Relaxed structures: TaSiC2

In TaSiC2, one C atom in 18 (site 3 of 6) was replaced by N, P or As. All runs used one cell of 36 atoms, in which the atoms and the lattice relaxed.

TaSiC2 (P3m1), relaxed in PBEsol (VASP):
{"group": "P3m1", "cell": {"a": 3.199, "c": 16.452}, "sites": [["C", "1a", 0, 0, 0.3584], ["C", "1a", 0, 0, 0.8721], ["C", "1b", "1/3", "2/3", 0.0562], ["C", "1b", "1/3", "2/3", 0.7217], ["C", "1c", "2/3", "1/3", 0.2073], ["C", "1c", "2/3", "1/3", 0.5405], ["Si", "1b", "1/3", "2/3", 0.1719], ["Si", "1b", "1/3", "2/3", 0.8371], ["Si", "1c", "2/3", "1/3", 0.3241], ["Ta", "1a", 0, 0, 0.0023], ["Ta", "1a", 0, 0, 0.4889], ["Ta", "1c", "2/3", "1/3", 0.6658]]}

N substituting for C (site 3 of 6) in TaSiC2 (P3m1), 1 in 18, relaxed in PBEsol (VASP):
{"group": "P31m", "cell": {"a": 5.527, "c": 16.448}, "sites": [["C", "1a", 0, 0, 0.056], ["C", "2b", "1/3", "2/3", 0.0559], ["C", "2b", "1/3", "2/3", 0.7211], ["C", "3c", 0, 0.3333, 0.2072], ["C", "3c", 0, 0.3349, 0.5417], ["C", "3c", 0, 0.6665, 0.3585], ["C", "3c", 0, 0.6683, 0.8704], ["N", "1a", 0, 0, 0.7246], ["Si", "1a", 0, 0, 0.1721], ["Si", "1a", 0, 0, 0.8371], ["Si", "2b", "1/3", "2/3", 0.1719], ["Si", "2b", "1/3", "2/3", 0.8367], ["Si", "3c", 0, "1/3", 0.3242], ["Ta", "3c", 0, 0.3309, 0.666], ["Ta", "3c", 0, 0.6671, 0.0019], ["Ta", "3c", 0, 0.6682, 0.4893]]}

P substituting for C (site 3 of 6) in TaSiC2 (P3m1), 1 in 18, relaxed in PBEsol (VASP):
{"group": "P31m", "cell": {"a": 5.538, "c": 16.78}, "sites": [["C", "1a", 0, 0, 0.067], ["C", "2b", "1/3", "2/3", 0.056], ["C", "2b", "1/3", "2/3", 0.7197], ["C", "3c", 0, 0.3359, 0.2081], ["C", "3c", 0, 0.3362, 0.5329], ["C", "3c", 0, 0.6515, 0.874], ["C", "3c", 0, 0.6676, 0.3564], ["P", "1a", 0, 0, 0.737], ["Si", "1a", 0, 0, 0.1765], ["Si", "1a", 0, 0, 0.8768], ["Si", "2b", "1/3", "2/3", 0.1714], ["Si", "2b", "1/3", "2/3", 0.8348], ["Si", "3c", 0, 0.335, 0.3224], ["Ta", "3c", 0, 0.3519, 0.6569], ["Ta", "3c", 0, 0.6697, 0.4845], ["Ta", "3c", 0, 0.6788, 0.0041]]}

As substituting for C (site 3 of 6) in TaSiC2 (P3m1), 1 in 18, relaxed in PBEsol (VASP):
{"group": "P31m", "cell": {"a": 5.543, "c": 16.844}, "sites": [["As", "1a", 0, 0, 0.7389], ["C", "1a", 0, 0, 0.0679], ["C", "2b", "1/3", "2/3", 0.0567], ["C", "2b", "1/3", "2/3", 0.7197], ["C", "3c", 0, 0.336, 0.2083], ["C", "3c", 0, 0.3364, 0.5313], ["C", "3c", 0, 0.6513, 0.8746], ["C", "3c", 0, 0.6676, 0.356], ["Si", "1a", 0, 0, 0.1768], ["Si", "1a", 0, 0, 0.8822], ["Si", "2b", "1/3", "2/3", 0.1717], ["Si", "2b", "1/3", "2/3", 0.8352], ["Si", "3c", 0, 0.335, 0.3221], ["Ta", "3c", 0, 0.3604, 0.6547], ["Ta", "3c", 0, 0.6699, 0.4837], ["Ta", "3c", 0, 0.6786, 0.0048]]}
